Relaxed structures from a DFT study of interstitial Ar in Si3N4 (P31c)

They can include metastable forms and reference structures, such as a clean host or a free molecule. Learned potentials proposed many of the starting structures, and made any amorphous part.

A periodic cell (ArN48Si36), relaxed in r2SCAN:
85
Lattice="3.8763 -6.7139 5.6197 -7.7525 0 5.6197 -3.8763 -6.7139 -5.6197" pbc="T T T"
N -3.878 -6.722 -3.976
N -2.667 -8.863 -2.598
N -6.339 -6.696 -2.593
N -2.636 -4.613 -2.6
N -1.709 -11.127 -1.282
N -5.032 -9.353 -1.283
N -8.849 -6.522 -1.311
N -1.061 -6.451 -1.262
N -5.453 -4.412 -1.309
N -1.18 -2.589 -1.264
Si -3.56 -8.436 -1.17
N -3.867 -6.738 -1.169
Si -5.484 -6.158 -1.182
Si -2.572 -5.599 -1.168
Si -1.369 -10.007 -0.002
Si -6.172 -9.62 -0.002
Si -7.986 -7.315 -0.015
Si -0.24 -7.274 0.013
Si -5.196 -3.269 -0.013
Si -2.303 -2.888 0.012
Ar -7.762 -4.493 0.135
N -2.648 -8.85 0.224
N -6.315 -6.815 0.179
N -2.681 -4.578 0.216
N -1.18 -10.823 1.528
N -5.56 -9.049 1.528
N -8.772 -7.019 1.532
N -1.044 -7.028 1.539
N -5.057 -4.099 1.532
N -1.69 -2.314 1.539
Si 0.298 -11.731 1.635
Si -2.573 -7.851 1.64
Si -10.31 -7.841 1.642
Si -5.513 -7.315 1.635
N -3.887 -6.724 1.644
Si -3.576 -5.021 1.642
Si -1.637 -0.58 1.64
N -0.006 -4.485 2.478
N -3.882 -11.2 2.578
N -7.758 -4.486 2.713
Si -4.115 -12.9 2.822
Si -2.294 -10.55 2.822
Si -5.24 -10.149 2.823
Si -0.229 -6.169 2.804
Si 1.565 -3.837 2.805
Si -1.352 -3.45 2.805
Si -7.985 -6.188 2.852
Si -6.171 -3.829 2.85
Si -9.12 -3.44 2.85
N -6.508 -11.325 3.027
N -2.679 -8.863 3.027
N -6.334 -6.7 3.019
N 1.41 -6.705 3.021
N -2.637 -4.602 3.021
N -6.553 -2.145 3.02
N -5.099 -9.239 4.312
N -1.03 -6.405 4.337
Si -6.469 -12.334 4.437
Si -3.573 -8.393 4.438
Si 2.226 -6.147 4.45
Si -2.56 -5.588 4.449
N -5.528 -4.416 4.357
N -3.877 -6.702 4.451
Si -5.511 -6.151 4.451
Si -7.44 -1.707 4.451
N -7.787 -8.954 5.311
N 0.015 -8.943 5.31
N -3.875 -2.276 5.311
Si -6.219 -9.59 5.606
Si -0.231 -7.26 5.617
Si -5.226 -3.295 5.633
N -6.621 -11.287 5.798
N -2.59 -8.786 5.798
N -6.341 -6.756 5.835
N 1.41 -6.731 5.843
N -2.658 -4.592 5.844
N -6.502 -2.124 5.836
N -1.031 -7.015 7.147
N -5.568 -9.055 7.151
N -5.037 -4.114 7.159
Si -2.555 -7.841 7.255
Si -5.512 -7.312 7.262
N -3.882 -6.729 7.263
Si -3.561 -5.027 7.26
N -3.904 -6.73 10.071

A periodic cell (ArN48Si36, charge -2), relaxed in r2SCAN:
85
Lattice="3.8763 -6.7139 5.6197 -7.7525 0 5.6197 -3.8763 -6.7139 -5.6197" pbc="T T T"
N -3.851 -6.726 -3.98
N -2.632 -8.878 -2.594
N -2.582 -4.625 -2.617
N -6.284 -6.669 -2.544
N -1.698 -11.133 -1.279
N -5.02 -9.397 -1.286
N -8.821 -6.523 -1.287
N -0.976 -6.461 -1.27
N -5.443 -4.302 -1.276
N -1.172 -2.563 -1.269
Si -3.555 -8.448 -1.183
N -3.745 -6.759 -1.198
Si -2.472 -5.611 -1.179
Si -5.125 -5.871 -0.582
Si -1.358 -10.024 0.009
Si -6.168 -9.643 -0.014
Si -7.935 -7.326 -0.016
Si -0.21 -7.292 0.019
Si -5.183 -3.174 0.019
Si -2.269 -2.886 0.031
N -2.639 -8.887 0.224
N -2.507 -4.578 0.195
Ar -7.723 -4.491 0.169
N -6.291 -6.88 0.255
Si -3.807 -5.134 1.304
N -1.153 -10.832 1.54
N -5.588 -9.12 1.548
N -1.018 -7.076 1.542
N -8.743 -7.031 1.539
N -1.663 -2.306 1.549
Si 0.32 -11.748 1.645
N -5.014 -3.854 1.627
Si -2.551 -7.901 1.657
Si -10.294 -7.842 1.658
Si -5.501 -7.404 1.695
N -3.876 -6.856 1.748
Si -1.636 -0.56 1.723
N -0.005 -4.498 2.476
N -3.874 -11.222 2.587
N -7.716 -4.474 2.721
Si -2.281 -10.603 2.847
Si -5.226 -10.195 2.833
Si -7.935 -6.186 2.843
Si -0.237 -6.176 2.808
Si 1.559 -3.849 2.811
Si -1.416 -3.503 2.779
Si -4.018 -12.938 2.861
N -2.676 -4.669 2.925
Si -6.141 -3.764 2.886
Si -9.086 -3.436 2.859
N -6.511 -11.342 3.035
N -2.654 -8.901 3.041
N 1.417 -6.708 3.035
N -6.31 -6.725 3.051
N -6.578 -2.099 3.05
N -5.082 -9.267 4.316
N -1.026 -6.402 4.345
Si -6.442 -12.348 4.444
Si -3.559 -8.392 4.427
Si -2.583 -5.581 4.373
N -5.551 -4.413 4.39
N -3.884 -6.712 4.471
Si -5.498 -6.144 4.466
Si 2.234 -6.148 4.47
Si -7.446 -1.686 4.479
N -7.769 -8.973 5.316
N 0.058 -8.906 5.319
N -3.875 -2.294 5.312
Si -6.203 -9.601 5.613
Si -0.204 -7.231 5.642
Si -5.224 -3.297 5.651
N -6.59 -11.298 5.806
N -2.596 -8.73 5.809
N -2.671 -4.613 5.815
N -6.32 -6.764 5.852
N 1.434 -6.707 5.867
N -6.497 -2.126 5.85
N -5.552 -9.055 7.157
N -1.013 -7.005 7.173
N -5.029 -4.115 7.172
Si -2.539 -7.811 7.274
Si -5.499 -7.311 7.28
N -3.88 -6.718 7.285
Si -3.549 -5.027 7.25
N -3.893 -6.716 10.09

A periodic cell (ArN48Si36, charge -1, atomic moments summing to 0.4 μB), relaxed in r2SCAN:
85
Lattice="3.8763 -6.7139 5.6197 -7.7525 0 5.6197 -3.8763 -6.7139 -5.6197" pbc="T T T"
N -3.854 -6.72 -3.969
N -2.639 -8.89 -2.596
N -2.607 -4.617 -2.591
N -6.256 -6.648 -2.496
N -1.691 -11.135 -1.275
N -5.019 -9.387 -1.279
N -8.822 -6.52 -1.283
N -1.014 -6.451 -1.253
N -5.443 -4.329 -1.326
N -1.168 -2.571 -1.256
Si -3.544 -8.457 -1.177
N -3.787 -6.773 -1.203
Si -2.53 -5.61 -1.155
Si -5.351 -6.048 -0.987
Si -1.349 -10.012 0.001
Si -6.162 -9.631 0.001
Si -7.968 -7.34 0.005
Si -0.215 -7.279 0.023
Si -5.168 -3.25 0
Si -2.269 -2.883 0.035
N -2.632 -8.87 0.224
N -6.321 -6.859 0.219
N -2.573 -4.572 0.22
Ar -7.722 -4.488 0.175
N -1.155 -10.823 1.528
N -5.559 -9.076 1.541
N -1.019 -7.051 1.548
Si -3.647 -5.061 1.518
Si 0.321 -11.733 1.649
Si -2.559 -7.863 1.639
N -8.758 -7.031 1.553
N -5.044 -4.004 1.582
N -1.674 -2.3 1.567
Si -10.298 -7.848 1.663
Si -5.502 -7.343 1.652
N -3.876 -6.775 1.678
Si -1.619 -0.56 1.715
N 0 -4.502 2.489
N -3.866 -11.207 2.58
N -7.736 -4.481 2.728
Si -2.281 -10.54 2.814
Si -5.222 -10.166 2.831
Si -0.22 -6.184 2.82
Si 1.572 -3.859 2.811
Si -1.373 -3.48 2.8
Si -4.041 -12.91 2.87
Si -7.954 -6.19 2.86
Si -6.155 -3.799 2.879
Si -9.099 -3.439 2.868
N -6.498 -11.332 3.036
N -2.666 -8.859 3.026
N -6.315 -6.72 3.04
N 1.428 -6.713 3.044
N -2.657 -4.644 2.964
N -6.553 -2.121 3.046
N -5.075 -9.256 4.323
Si -6.444 -12.337 4.449
Si -3.55 -8.394 4.441
N -1.015 -6.404 4.357
Si -2.562 -5.589 4.416
N -5.533 -4.422 4.378
N -3.871 -6.709 4.463
Si -5.497 -6.153 4.462
Si 2.241 -6.15 4.48
Si -7.434 -1.694 4.473
N -7.764 -8.96 5.317
N 0.05 -8.927 5.336
N -3.874 -2.301 5.317
Si -6.198 -9.593 5.619
Si -0.203 -7.249 5.65
Si -5.225 -3.307 5.648
N -6.589 -11.291 5.811
N -2.565 -8.76 5.809
N -2.651 -4.606 5.832
N -6.317 -6.76 5.854
N 1.436 -6.714 5.887
N -6.495 -2.128 5.852
N -5.55 -9.055 7.166
N -0.987 -7.02 7.192
N -5.026 -4.131 7.168
Si -2.523 -7.832 7.274
Si -5.489 -7.313 7.281
N -3.86 -6.729 7.281
Si -3.541 -5.032 7.259
N -3.886 -6.721 10.093

A periodic cell (ArN96Si72), relaxed in r2SCAN:
169
Lattice="0 13.4278 0 11.6288 6.7139 0 -3.8763 6.7139 -11.2395" pbc="T T T"
Si 3.653 12.883 -11.236
Si -1.336 16.871 -11.227
Si 6.398 16.863 -11.236
Si 1.578 17.25 -11.236
Si 7.527 19.576 -11.226
Si 5.438 23.977 -11.227
N -2.663 8.847 -11.022
N 1.241 11.31 -11.022
N -2.458 13.402 -11.025
N 5.297 13.409 -11.017
N 1.213 15.563 -11.017
N -2.625 18.025 -11.025
N 5.12 18.023 -11.017
N 1.423 20.125 -11.023
N 5.084 22.283 -11.025
N 2.713 9.33 -9.715
N -1.685 11.111 -9.715
N 2.844 13.122 -9.705
N 6.594 16.043 -9.705
N -1.153 16.05 -9.697
N 2.191 17.831 -9.705
N -1.028 19.84 -9.716
N 6.725 19.828 -9.697
N 6.058 24.544 -9.697
Si 1.314 12.303 -9.601
Si -1.633 12.847 -9.599
Si 6.121 12.851 -9.593
N -0.002 13.427 -9.594
N 7.754 13.426 -9.593
Si 0.317 15.128 -9.593
Si 8.069 15.127 -9.601
Si -2.558 19.017 -9.599
Si 5.191 19.017 -9.593
Si 2.246 19.565 -9.601
N 3.876 20.143 -9.593
Si 4.191 21.845 -9.598
N 3.876 15.665 -8.752
N 7.753 22.38 -8.754
N 0 8.952 -8.673
Si -0.233 7.248 -8.423
Si 1.592 9.601 -8.422
Si -1.359 10.005 -8.422
Si 3.653 13.98 -8.431
Si -2.307 16.316 -8.43
Si 5.447 16.314 -8.431
Si 2.529 16.702 -8.431
Si 7.531 20.696 -8.43
Si 6.405 23.413 -8.43
N -2.629 8.826 -8.216
N 1.206 11.29 -8.215
N -2.455 13.456 -8.218
N 5.294 13.45 -8.211
N 1.249 15.545 -8.211
N -2.673 18.001 -8.217
N 5.086 18 -8.21
N 1.422 20.166 -8.216
N 5.129 22.253 -8.217
N -1.087 6.92 -6.931
N 2.302 9.025 -6.93
N 6.604 10.793 -6.892
N -1.216 10.909 -6.93
N 2.853 13.741 -6.896
N -1.708 15.739 -6.892
N 6.054 15.741 -6.895
N 2.722 17.513 -6.896
N 6.732 20.465 -6.892
Si 2.278 7.278 -6.803
Si 8.069 11.721 -6.789
Si 0.309 11.761 -6.803
N 7.731 13.415 -6.789
N 0 13.452 -6.789
Si -1.636 14.007 -6.789
Si 6.11 14.008 -6.785
Si 9.04 14.529 -6.803
Si 1.323 14.559 -6.785
Si 4.195 18.43 -6.785
N 3.897 20.129 -6.789
Si 5.196 21.269 -6.789
N 3.907 11.207 -5.929
N 0 17.867 -5.928
N 7.722 17.922 -5.929
Si -0.228 6.115 -5.636
Si 2.569 10.172 -5.636
Si 5.465 10.536 -5.613
Si 3.658 12.888 -5.615
Si -1.361 16.853 -5.613
Si 6.39 16.865 -5.615
Si 1.581 17.242 -5.615
Si 9.287 17.28 -5.636
Si 7.524 19.607 -5.613
Ar -0.004 8.95 -5.471
N 1.445 6.619 -5.441
N 5.077 8.852 -5.399
N 9.004 11.318 -5.399
N 1.296 11.368 -5.441
N 5.3 13.419 -5.392
N 1.219 15.555 -5.391
N 8.886 15.58 -5.442
N 5.11 18.022 -5.391
N 9.176 20.112 -5.399
N -1.162 2.609 -4.083
N -1.01 6.416 -4.084
N 2.701 9.344 -4.084
N 6.073 11.116 -4.083
N 2.857 13.127 -4.081
N 6.585 16.052 -4.08
N 2.188 17.818 -4.081
N 9.938 17.808 -4.085
N 6.718 19.843 -4.083
Si 2.245 6.122 -3.982
N 3.87 6.716 -3.975
Si 4.18 8.419 -3.974
Si 1.328 12.31 -3.982
Si 9.078 12.312 -3.974
Si 6.127 12.851 -3.975
N 0 13.421 -3.975
N 7.758 13.431 -3.975
Si 0.314 15.123 -3.975
Si 8.056 15.135 -3.982
Si 5.188 19.022 -3.975
Si 10 19.552 -3.974
N 7.752 8.952 -3.121
N 3.876 15.666 -3.116
N 0 8.951 -2.892
Si -0.223 7.245 -2.759
Si 7.531 7.265 -2.807
Si 1.589 9.612 -2.759
Si 9.324 9.603 -2.807
Si 6.402 9.987 -2.807
Si 3.661 13.979 -2.806
Si 5.445 16.322 -2.806
Si 2.524 16.695 -2.806
Si 10.263 16.711 -2.759
N 1.429 6.732 -2.591
N 5.12 8.83 -2.592
N 1.208 11.299 -2.59
N 8.965 11.292 -2.592
N 5.302 13.45 -2.589
N 1.244 15.539 -2.589
N 8.992 15.538 -2.591
N 5.083 18.009 -2.589
N 9.174 20.16 -2.592
N 2.715 4.092 -1.278
N 6.725 7.024 -1.275
N 2.245 9.024 -1.259
N 9.936 9.026 -1.275
N 6.596 10.805 -1.275
N 2.852 13.733 -1.278
N 10.57 13.685 -1.258
N 6.062 15.744 -1.277
N 10.443 17.573 -1.259
Si 4.187 5.01 -1.167
N 3.882 6.71 -1.161
Si 2.256 7.289 -1.163
Si 9.996 7.291 -1.166
Si 5.193 7.839 -1.165
Si 0.311 11.736 -1.163
Si 8.069 11.725 -1.166
N 0 13.434 -1.161
N 7.747 13.424 -1.161
Si 6.122 14.01 -1.167
Si 1.32 14.548 -1.167
Si 9.061 14.543 -1.163
N 0 4.465 -0.306
N 3.885 11.194 -0.306
N 7.744 17.909 -0.306
Si 1.573 3.819 -0.001
Si 3.658 12.88 -0.002
Si 6.397 16.869 -0.001

A periodic cell (ArN96Si72, charge -2), relaxed in r2SCAN:
169
Lattice="0 13.4278 0 11.6288 6.7139 0 -3.8763 6.7139 -11.2395" pbc="T T T"
Si -1.337 16.883 -11.22
Si -0.211 19.603 -11.222
Si 2.519 23.573 -11.236
Si 5.419 23.973 -11.231
N 1.202 15.564 -11.061
N -2.663 8.847 -11.025
N 1.239 11.302 -11.026
N -2.461 13.407 -11.023
N 5.279 13.417 -11.025
N -2.638 18.032 -11.017
N 5.115 18.021 -11.034
N 1.431 20.111 -11.026
N 5.07 22.281 -11.035
N 2.717 9.333 -9.711
N -1.689 11.115 -9.722
N 2.841 13.124 -9.711
N 6.593 16.04 -9.723
N -1.14 16.057 -9.696
N 2.206 17.827 -9.722
N 6.728 19.824 -9.713
N -1.04 19.864 -9.715
N 6.055 24.552 -9.714
Si 1.311 12.299 -9.61
Si -1.62 12.85 -9.612
Si 6.113 12.857 -9.604
N 0.005 13.432 -9.608
N 7.746 13.431 -9.594
Si 0.333 15.131 -9.625
Si 8.069 15.131 -9.602
Si -2.549 19.036 -9.599
Si 5.181 19.018 -9.605
N 3.877 20.137 -9.614
Si 4.184 21.83 -9.594
Si 2.218 19.586 -9.534
N 3.881 15.663 -8.762
N 7.772 22.389 -8.783
N -0.017 8.952 -8.683
Si 7.557 20.699 -8.465
Si 6.42 23.422 -8.451
Si -0.156 7.227 -8.407
Si 1.577 9.57 -8.415
Si -1.357 10.002 -8.428
Si 3.651 13.983 -8.437
Si -2.294 16.326 -8.437
Si 5.45 16.313 -8.444
Si 2.536 16.713 -8.443
N -2.643 8.842 -8.213
N 1.185 11.29 -8.236
N -2.435 13.463 -8.237
N 5.293 13.451 -8.216
N 1.26 15.544 -8.232
N -2.657 18.01 -8.223
N 5.098 17.992 -8.226
N 1.433 20.179 -8.199
N 5.166 22.248 -8.25
N -1.076 6.928 -6.929
N 2.289 9.146 -6.915
N 6.618 10.822 -6.927
N -1.215 10.911 -6.934
N 2.858 13.754 -6.897
N -1.716 15.743 -6.895
N 6.067 15.738 -6.913
N 2.74 17.501 -6.896
N 6.805 20.457 -6.925
Si 8.082 11.732 -6.799
Si 0.307 11.774 -6.826
N 7.743 13.424 -6.795
N -0.004 13.466 -6.809
Si -1.636 14.012 -6.8
Si 6.121 14.009 -6.793
Si 9.062 14.53 -6.811
Si 1.323 14.566 -6.799
Si 4.206 18.445 -6.797
N 4.011 20.13 -6.823
Si 5.29 21.271 -6.815
Si 2.64 7.593 -6.181
N 3.941 11.242 -5.942
N -0.002 17.863 -5.944
N 7.732 17.906 -5.938
Si -0.182 6.125 -5.659
Si 2.564 10.268 -5.616
Si 5.494 10.532 -5.63
Si 3.675 12.908 -5.612
Si -1.361 16.861 -5.621
Si 6.394 16.854 -5.622
Si 1.583 17.25 -5.628
Si 9.298 17.276 -5.638
Si 7.538 19.593 -5.628
Ar 0.021 8.958 -5.462
N 1.282 11.441 -5.452
N 1.465 6.564 -5.377
N 5.243 8.857 -5.431
N 9.004 11.32 -5.405
N 5.311 13.452 -5.388
N 1.21 15.558 -5.406
N 8.904 15.577 -5.443
N 5.113 17.988 -5.396
N 9.187 20.102 -5.41
Si 3.941 8.321 -4.315
N -1.169 2.617 -4.089
N -0.998 6.42 -4.097
N 6.087 11.13 -4.104
N 2.859 13.138 -4.077
N 6.595 16.039 -4.085
N 2.158 17.757 -4.061
N 9.94 17.811 -4.084
N 6.728 19.811 -4.103
N 2.725 9.603 -3.999
Si 1.319 12.339 -3.975
Si 9.093 12.316 -3.983
Si 6.138 12.851 -3.98
N -0.013 13.442 -3.971
N 7.77 13.433 -3.981
Si 0.308 15.136 -3.983
Si 8.07 15.132 -3.99
Si 5.199 18.984 -3.968
Si 9.996 19.557 -3.976
Si 2.239 6.046 -3.921
N 3.866 6.593 -3.87
N 7.735 8.953 -3.143
N 3.889 15.647 -3.104
N 0.018 8.967 -2.881
Si 6.319 9.935 -2.857
Si -0.214 7.255 -2.77
Si 7.502 7.272 -2.829
Si 9.298 9.605 -2.824
Si 3.67 13.964 -2.795
Si 5.463 16.298 -2.797
Si 2.53 16.661 -2.796
Si 10.273 16.713 -2.76
N 5.058 8.776 -2.705
Si 1.601 9.681 -2.735
N 1.418 6.715 -2.56
N 1.153 11.349 -2.572
N 8.972 11.295 -2.603
N 5.312 13.442 -2.592
N 1.242 15.521 -2.588
N 9.003 15.536 -2.598
N 5.123 17.975 -2.572
N 9.159 20.168 -2.602
N 2.723 4.08 -1.281
N 6.703 7.023 -1.296
Si 5.153 7.861 -1.259
N 9.921 9.033 -1.29
N 6.577 10.785 -1.315
N 2.848 13.728 -1.272
N 10.572 13.69 -1.269
N 6.079 15.723 -1.272
N 10.423 17.578 -1.257
Si 4.197 5.01 -1.177
Si 2.254 7.302 -1.16
Si 9.975 7.303 -1.175
N 2.222 9.038 -1.24
Si 8.049 11.705 -1.188
N 7.752 13.411 -1.177
Si 6.127 13.988 -1.157
Si 1.316 14.54 -1.163
Si 9.059 14.537 -1.168
N 3.867 6.702 -1.144
Si 0.282 11.753 -1.142
N -0.023 13.449 -1.145
N 0.002 4.464 -0.32
N 3.878 11.204 -0.301
N 7.732 17.912 -0.311
Si 1.575 3.818 -0.008
Si 7.507 6.177 -0.015
Si 10.269 10.153 -0.012
Si 5.456 10.541 -0.012
Si 11.404 12.862 -0.001

A periodic cell (ArN96Si72, charge -1, atomic moments summing to 0.4 μB), relaxed in r2SCAN:
169
Lattice="0 13.4278 0 11.6288 6.7139 0 -3.8763 6.7139 -11.2395" pbc="T T T"
Si -1.332 16.887 -11.224
Si 1.581 17.267 -11.235
Si -0.205 19.61 -11.218
Si 7.527 19.58 -11.233
Si 5.433 23.982 -11.232
N -2.658 8.852 -11.02
N 1.243 11.319 -11.031
N -2.461 13.411 -11.027
N 5.292 13.419 -11.022
N 1.206 15.576 -11.045
N -2.621 18.044 -11.018
N 5.117 18.025 -11.025
N 1.432 20.138 -10.991
N 5.085 22.289 -11.031
N 2.719 9.346 -9.727
N -1.685 11.121 -9.719
N 2.844 13.135 -9.716
N 6.595 16.037 -9.72
N -1.144 16.066 -9.696
N 2.19 17.847 -9.697
N -1.003 19.846 -9.687
N 6.727 19.831 -9.704
N 6.06 24.554 -9.707
Si 1.311 12.322 -9.617
Si -1.627 12.857 -9.608
Si 6.124 12.859 -9.6
N -0.001 13.445 -9.611
N 7.76 13.432 -9.592
Si 0.326 15.141 -9.611
Si 8.073 15.133 -9.6
Si -2.539 19.034 -9.588
Si 5.191 19.018 -9.596
N 3.888 20.15 -9.604
Si 4.192 21.851 -9.599
Si 2.248 19.594 -9.537
N 3.879 15.666 -8.759
N 7.762 22.39 -8.77
N -0.004 8.96 -8.687
Si -0.173 7.253 -8.388
Si 1.581 9.624 -8.446
Si -1.356 10.009 -8.427
Si 3.654 13.983 -8.436
Si -2.301 16.324 -8.433
Si 5.453 16.309 -8.442
Si 2.534 16.71 -8.433
Si 7.544 20.703 -8.446
Si 6.414 23.424 -8.44
N -2.632 8.838 -8.213
N 1.184 11.315 -8.242
N -2.445 13.463 -8.228
N 5.297 13.453 -8.214
N 1.257 15.548 -8.221
N -2.659 18.009 -8.215
N 5.099 17.988 -8.222
N 5.146 22.261 -8.232
N 1.483 20.224 -8.137
N 2.292 9.126 -6.963
N -1.077 6.927 -6.922
N 6.614 10.815 -6.911
N -1.212 10.911 -6.932
N 2.858 13.748 -6.898
N -1.717 15.738 -6.895
N 6.063 15.741 -6.905
N 2.732 17.508 -6.894
N 6.768 20.466 -6.909
Si 8.079 11.729 -6.792
Si 0.311 11.773 -6.816
N 7.739 13.421 -6.79
N -0.002 13.463 -6.799
Si -1.637 14.008 -6.794
Si 6.117 14.01 -6.786
Si 9.053 14.533 -6.807
Si 1.325 14.564 -6.791
Si 4.209 18.43 -6.795
N 3.97 20.115 -6.833
Si 5.235 21.27 -6.803
Si 2.399 7.409 -6.609
N 3.925 11.223 -5.926
N -0.009 17.855 -5.941
N 7.73 17.917 -5.935
Si -0.22 6.106 -5.635
Si 2.571 10.202 -5.635
Si 5.484 10.539 -5.623
Si 3.665 12.897 -5.61
Si -1.367 16.85 -5.617
Si 6.398 16.86 -5.62
Si 1.581 17.251 -5.619
Si 9.296 17.28 -5.636
Si 7.532 19.603 -5.624
Ar 0.019 8.956 -5.46
N 1.297 11.406 -5.451
N 1.431 6.577 -5.412
N 5.163 8.86 -5.419
N 9.004 11.319 -5.398
N 5.304 13.437 -5.388
N 1.217 15.559 -5.399
N 8.899 15.579 -5.441
N 5.118 18.005 -5.397
N 9.182 20.107 -5.403
N -1.169 2.611 -4.084
N -1.013 6.416 -4.084
Si 4.089 8.38 -4.119
N 2.698 9.45 -4.051
N 6.08 11.128 -4.092
N 2.86 13.135 -4.074
N 6.591 16.047 -4.083
N 2.177 17.795 -4.071
N 9.942 17.813 -4.084
N 6.723 19.832 -4.096
Si 2.237 6.097 -3.968
Si 1.327 12.324 -3.982
Si 9.077 12.315 -3.974
Si 6.128 12.857 -3.971
N -0.001 13.433 -3.974
N 7.76 13.436 -3.974
Si 0.313 15.132 -3.98
Si 8.065 15.137 -3.985
Si 5.193 19.007 -3.979
Si 10.003 19.556 -3.976
N 3.866 6.661 -3.948
N 7.74 8.955 -3.131
N 3.883 15.658 -3.109
N 0.006 8.962 -2.883
Si -0.22 7.252 -2.766
Si 7.521 7.269 -2.82
Si 9.309 9.606 -2.814
Si 6.361 9.966 -2.833
Si 3.666 13.974 -2.793
Si 5.453 16.313 -2.803
Si 2.529 16.685 -2.802
Si 10.268 16.717 -2.76
N 5.08 8.802 -2.668
Si 1.592 9.65 -2.747
N 1.424 6.73 -2.582
N 1.183 11.328 -2.581
N 8.963 11.295 -2.595
N 5.307 13.445 -2.575
N 1.245 15.534 -2.589
N 8.998 15.541 -2.593
N 5.102 17.996 -2.588
N 9.171 20.167 -2.598
N 2.72 4.093 -1.279
N 6.713 7.036 -1.289
N 9.929 9.032 -1.283
N 6.584 10.796 -1.293
N 2.854 13.738 -1.262
N 10.571 13.691 -1.263
N 6.073 15.739 -1.276
N 10.442 17.579 -1.258
Si 4.194 5.015 -1.179
N 3.873 6.711 -1.164
Si 2.253 7.301 -1.166
Si 9.991 7.3 -1.171
Si 5.17 7.857 -1.216
N 2.235 9.039 -1.249
Si 8.057 11.717 -1.173
Si 0.303 11.752 -1.151
N -0.005 13.448 -1.154
N 7.75 13.421 -1.164
Si 9.061 14.545 -1.165
Si 1.322 14.554 -1.162
Si 6.125 14.005 -1.147
N 0.001 4.469 -0.312
N 3.886 11.212 -0.302
N 7.745 17.921 -0.318
Si 1.576 3.824 -0.005
Si 7.521 6.182 -0.011
Si 10.272 10.155 -0.006
Si 6.401 16.878 -0.011

A periodic cell (ArN48Si36), relaxed in HSE06:
85
Lattice="3.8763 -6.7139 5.6197 -7.7525 0 5.6197 -3.8763 -6.7139 -5.6197" pbc="T T T"
N -3.879 -6.722 -3.977
N -2.67 -8.866 -2.6
N -6.34 -6.692 -2.596
N -2.631 -4.614 -2.602
N -1.707 -11.128 -1.281
N -5.033 -9.351 -1.282
N -8.851 -6.523 -1.31
N -1.063 -6.452 -1.261
N -5.451 -4.413 -1.309
N -1.181 -2.587 -1.263
Si -3.559 -8.436 -1.171
N -3.867 -6.738 -1.169
Si -5.485 -6.158 -1.183
Si -2.572 -5.599 -1.168
Si -1.366 -10.009 -0.001
Si -6.172 -9.616 -0.001
Si -7.989 -7.317 -0.014
Si -0.243 -7.276 0.014
Si -5.193 -3.27 -0.012
Si -2.303 -2.885 0.013
Ar -7.762 -4.493 0.135
N -2.643 -8.849 0.221
N -6.316 -6.819 0.176
N -2.684 -4.574 0.214
N -1.18 -10.826 1.528
N -5.557 -9.048 1.528
N -8.774 -7.018 1.533
N -1.046 -7.027 1.539
N -5.058 -4.102 1.532
N -1.687 -2.314 1.539
Si 0.299 -11.731 1.634
Si -2.573 -7.851 1.639
Si -10.311 -7.842 1.641
Si -5.514 -7.315 1.634
N -3.887 -6.723 1.643
Si -3.576 -5.021 1.641
Si -1.637 -0.579 1.64
N -0.006 -4.485 2.482
N -3.883 -11.2 2.582
N -7.758 -4.486 2.717
Si -4.118 -12.898 2.823
Si -2.294 -10.554 2.823
Si -5.237 -10.147 2.825
Si -0.232 -6.167 2.805
Si 1.564 -3.841 2.806
Si -1.349 -3.448 2.806
Si -7.988 -6.187 2.853
Si -6.171 -3.833 2.851
Si -9.117 -3.438 2.851
N -6.504 -11.326 3.025
N -2.682 -8.867 3.025
N -6.336 -6.695 3.016
N 1.409 -6.7 3.019
N -2.632 -4.603 3.019
N -6.556 -2.148 3.018
N -5.1 -9.237 4.312
N -1.031 -6.406 4.337
Si -6.469 -12.334 4.436
Si -3.572 -8.393 4.437
Si -5.512 -6.151 4.45
Si 2.225 -6.147 4.449
Si -2.56 -5.587 4.448
N -5.526 -4.417 4.357
N -3.877 -6.702 4.451
Si -7.439 -1.707 4.451
N -7.787 -8.954 5.316
N 0.015 -8.942 5.314
N -3.875 -2.276 5.316
Si -6.22 -9.586 5.607
Si -0.234 -7.262 5.618
Si -5.223 -3.297 5.634
N -6.624 -11.284 5.796
N -2.585 -8.785 5.796
N -6.342 -6.761 5.833
N 1.409 -6.735 5.841
N -2.661 -4.588 5.842
N -6.497 -2.123 5.834
N -1.033 -7.014 7.147
N -5.565 -9.054 7.152
N -5.038 -4.117 7.159
Si -2.556 -7.842 7.254
Si -5.512 -7.311 7.261
N -3.882 -6.729 7.263
Si -3.56 -5.027 7.26
N -3.904 -6.73 10.071
